Tetragonal RuNi2Pt2Pd from first principles

RuNi2Pt2Pd was derived from RuPt4Pd (P4/mmm) by replacing 50% of the Pt by Ni in an ordered pattern.

PBEsol: plane-wave DFT, gave the structure
HSE06: hybrid DFT, relaxed for itself
PET-OMat-S: machine-learned potential, relaxed for itself

Computing times, on virtual CPUs of a shared AMD EPYC server
Method | k-points | One run
PBEsol | 7×7×7 | 98 s on 2 CPUs
r2SCAN | 7×7×7 | 2.1 min on 2 CPUs
HSE06 | 7×7×7 | 2.9 min on 16 CPUs
HSE12 | 7×7×7 | 4.3 min on 16 CPUs
PET-OMat-S | n/a | under 1 s on 1 CPU
One run is the wall time to compute the 12-atom cell from scratch, at fixed geometry with those k-points, plus any analysis of its bands, orbitals and charges, which differs between methods.

HSE06 tends to make a metal's bands too wide and its moments too large, so a GGA is often nearer to measurement. Bulk RuNi2Pt2Pd was computed with parallel spins. At its relaxed geometry under PBEsol, one antiparallel start ends within 15 meV per magnetic atom, so the true order is left open.

The crystal is tetragonal (I-4m2). Its primitive cell in POSCAR format:
RuNi2Pt2Pd
1.0
-2.6289 2.6289 0
-2.6289 -2.6289 0
2.6289 0 11.4481
Ru Pd Pt Ni
2 2 4 4
Direct
0 0 0
0.5 0.5 0
0.25 0.75 0.5
0.75 0.25 0.5
0.1637 0.1637 0.3274
0.8363 0.8363 0.6726
0.0815 0.5815 0.1629
0.4185 0.9185 0.8371
0.6629 0.6629 0.3258
0.3371 0.3371 0.6742
0.5801 0.0801 0.1602
0.9199 0.4199 0.8398

At 0 K, PBEsol finds no imaginary vibration at the zone centre. Its PBEsol energy of mixing from RuPt4Pd and RuNi4Pd in the P4/mmm structure is −35 meV/atom.

Property | PBEsol | HSE06 | PET-OMat-S
Formation energy (eV/atom) | −0.009 | n/a | −0.015
Spin moment per atom (μB) | 0.08 | 0.71 | n/a
Volume per atom (Å³) | 13.19 | n/a | 13.71
Bulk modulus (GPa) | 260 | n/a | 216

It has no band gap in PBEsol, and the states at the Fermi level are mainly Ni d and Pt d. It has none in HSE06 or HSE12 either. The hybrid HSE12 in a DFT program disagrees on the spin moment per atom, giving 0.90 μB.